Crystal record: Ga3AlSb2As2 (P-4m2)

Ga3AlSb2As2 was modelled from Ga3AlP2As2 (P-4m2; itself made from GaAs by substitution) by replacing P by Sb.

How was it computed?
We optimised the atoms and lattice with plane-wave PBEsol in VASP, keeping the symmetry. We then ran the hybrid PBEsol0 (PySCF) and r2SCAN (VASP) on the result. For comparison we relaxed it with the machine-learned potential SevenNet-l3i5.

Computing times, on virtual CPUs of a shared server
Method | k-points | One run
PBEsol (VASP) | 7×7×3 | not given
r2SCAN (VASP) | 7×7×3 | not given
PBEsol0 (PySCF) | 4×4×1 | 1.8 h on 1 CPU
SevenNet-l3i5 | n/a | under 1 s on 1 CPU
One run is the wall time to compute the 8-atom cell from scratch, at fixed geometry with those k-points, plus any analysis of its bands, orbitals and charges, which differs between methods.

What does the calculation predict?
Property | Method and value
Band gap (eV) | PBEsol gives 0.31, PBEsol0 gives 1.60, r2SCAN gives 0.77
Formation energy (eV/atom) | PBEsol gives −0.184, SevenNet-l3i5 gives −0.232
Volume per atom (Å³) | PBEsol gives 25.75, SevenNet-l3i5 gives 26.78
Bulk modulus (GPa) | PBEsol gives 59, SevenNet-l3i5 gives 52
Harmonic-mean hole mass (m_e) | r2SCAN gives 0.12
Shear modulus (GPa) | PBEsol gives 34, SevenNet-l3i5 gives 24
Highest TO phonon at Γ (cm⁻¹) | PBEsol gives 350, SevenNet-l3i5 gives 323

In PBEsol the gap is direct; the valence edge is mainly Sb p and As p.

What is known of its stability?
At 0 K, PBEsol finds no imaginary vibration at the zone centre.

Where are the atoms?
The crystal is tetragonal (P-4m2). Its primitive cell in POSCAR format:
Ga3AlSb2As2
1.0
4.1783 0 0
0 4.1783 0
0 0 11.8012
Al Sb Ga As
1 2 3 2
Direct
0.5 0.5 0
0 0.5 0.1357
0.5 0 0.8643
0 0 0.7307
0 0 0.2693
0.5 0.5 0.5
0.5 0 0.3848
0 0.5 0.6152

Al has 4 Sb at 2.63 Å.